Relaxed structures: Ga4TeSe2S

In Ga4TeSe2S, one Te atom in 4 was replaced by Br or I. All runs used one cell of 32 atoms, in which the atoms and the lattice relaxed.

Ga4TeSe2S (P3m1), relaxed in PBE+D3(BJ) (GPAW):
{"group": "P3m1", "cell": {"a": 3.818, "c": 16.085}, "sites": [["Ga", "1b", "1/3", "2/3", 0.6743], ["Ga", "1b", "1/3", "2/3", 0.827], ["Ga", "1c", "2/3", "1/3", 0.1795], ["Ga", "1c", "2/3", "1/3", 0.3313], ["S", "1c", "2/3", "1/3", 0.889], ["Se", "1b", "1/3", "2/3", 0.4041], ["Se", "1c", "2/3", "1/3", 0.6022], ["Te", "1b", "1/3", "2/3", 0.0926]]}

Br substituting for Te in Ga4TeSe2S (P3m1), 1 in 4, relaxed in PBE+D3(BJ) (GPAW) (doubtful: the k-mesh, or the interpolation on it, may be too coarse):
{"group": "P3m1", "cell": {"a": 7.617, "c": 16.005}, "sites": [["Br", "1a", 0, 0, 0.1097], ["Ga", "1a", 0, 0, 0.6738], ["Ga", "1a", 0, 0, 0.8278], ["Ga", "1c", "2/3", "1/3", 0.1782], ["Ga", "1c", "2/3", "1/3", 0.3318], ["Ga", "3d", 0.0009, 0.5005, 0.6737], ["Ga", "3d", 0.0014, 0.5007, 0.8275], ["Ga", "3d", 0.1686, 0.3372, 0.3333], ["Ga", "3d", 0.181, 0.362, 0.1795], ["S", "1c", "2/3", "1/3", 0.8894], ["S", "3d", 0.1664, 0.3329, 0.8909], ["Se", "1a", 0, 0, 0.402], ["Se", "1c", "2/3", "1/3", 0.6011], ["Se", "3d", 0.1666, 0.3332, 0.6004], ["Se", "3d", 0.5007, 0.0013, 0.4061], ["Te", "3d", 0.5026, 0.0053, 0.084]]}

I substituting for Te in Ga4TeSe2S (P3m1), 1 in 4, relaxed in PBE+D3(BJ) (GPAW) (doubtful: the k-mesh, or the interpolation on it, may be too coarse):
{"group": "P3m1", "cell": {"a": 7.647, "c": 16.001}, "sites": [["Ga", "1a", 0, 0, 0.6734], ["Ga", "1a", 0, 0, 0.8274], ["Ga", "1c", "2/3", "1/3", 0.1789], ["Ga", "1c", "2/3", "1/3", 0.3325], ["Ga", "3d", 0.0003, 0.5002, 0.6736], ["Ga", "3d", 0.0006, 0.5003, 0.8275], ["Ga", "3d", 0.1682, 0.3365, 0.3347], ["Ga", "3d", 0.1814, 0.3628, 0.1808], ["I", "1a", 0, 0, 0.0947], ["S", "1c", "2/3", "1/3", 0.8897], ["S", "3d", 0.1665, 0.333, 0.8901], ["Se", "1a", 0, 0, 0.4036], ["Se", "1c", "2/3", "1/3", 0.601], ["Se", "3d", 0.1667, 0.3333, 0.6008], ["Se", "3d", 0.501, 0.002, 0.4066], ["Te", "3d", 0.5026, 0.0052, 0.0854]]}
